Relaxed structures: TiSnSe4

In a sheet of TiSnSe4, every Ti atom was replaced by V, Ge, Zr or Nb. Each began in the structure of TiSnSe4, and the atoms and the in-plane lattice relaxed within its symmetry.

A sheet of TiSnSe4, relaxed in rSCAN (GPAW):
6
Lattice="6.558 0 0 0 3.665 0 0 0 16.1263" pbc="T T F"
Se 2.088 0 6.513
Se 5.557 1.833 6.547
Ti 0 0 8.063
Sn 3.279 1.833 8.063
Se 4.47 0 9.613
Se 1.001 1.833 9.58

A sheet of VSnSe4, spin-polarized, relaxed in PBEsol (VASP):
6
Lattice="6.5775 0 0 0 3.476 0 0 0 16.1343" pbc="T T F"
Se 1.914 0 6.507
Se 5.563 1.738 6.572
V 0 0 8.067
Sn 3.289 1.738 8.067
Se 4.664 0 9.627
Se 1.014 1.738 9.562

A sheet of GeSnSe4, relaxed in PBEsol (VASP):
6
Lattice="6.4036 0 0 0 3.6899 0 0 0 16.1044" pbc="T T F"
Se 2.034 0 6.489
Se 5.421 1.845 6.526
Ge 0 0 8.052
Sn 3.202 1.845 8.052
Se 4.37 0 9.615
Se 0.983 1.845 9.579

A sheet of ZrSnSe4, relaxed in PBEsol (VASP):
6
Lattice="6.6789 0 0 0 3.7213 0 0 0 16.2181" pbc="T T F"
Se 2.206 0 6.525
Se 5.612 1.861 6.51
Zr 0 0 8.109
Sn 3.339 1.861 8.109
Se 4.473 0 9.693
Se 1.067 1.861 9.708

A sheet of NbSnSe4, unstable to distortion according to a learned potential, relaxed in PBEsol (VASP):
6
Lattice="6.7205 0 0 0 3.5763 0 0 0 16.1941" pbc="T T F"
Se 2.047 0 6.523
Se 5.657 1.788 6.538
Nb 0 0 8.097
Sn 3.36 1.788 8.097
Se 4.674 0 9.671
Se 1.063 1.788 9.656

A sheet of NbSnSe4, unstable to distortion according to a learned potential, relaxed in rSCAN (GPAW):
6
Lattice="6.7307 0 0 0 3.6815 0 0 0 16.1941" pbc="T T F"
Se 2.085 0 6.552
Se 5.666 1.841 6.563
Nb 0 0 8.097
Sn 3.365 1.841 8.097
Se 4.646 0 9.642
Se 1.065 1.841 9.632

A sheet of ZrSnSe4, held on the lattice of TiSnSe4, relaxed in PBEsol (VASP):
6
Lattice="6.5209 0 0 0 3.5871 0 0 0 16.1263" pbc="T T F"
Se 2.137 0 6.43
Se 5.466 1.794 6.414
Zr 0 0 8.063
Sn 3.26 1.794 8.063
Se 4.384 0 9.697
Se 1.055 1.794 9.713
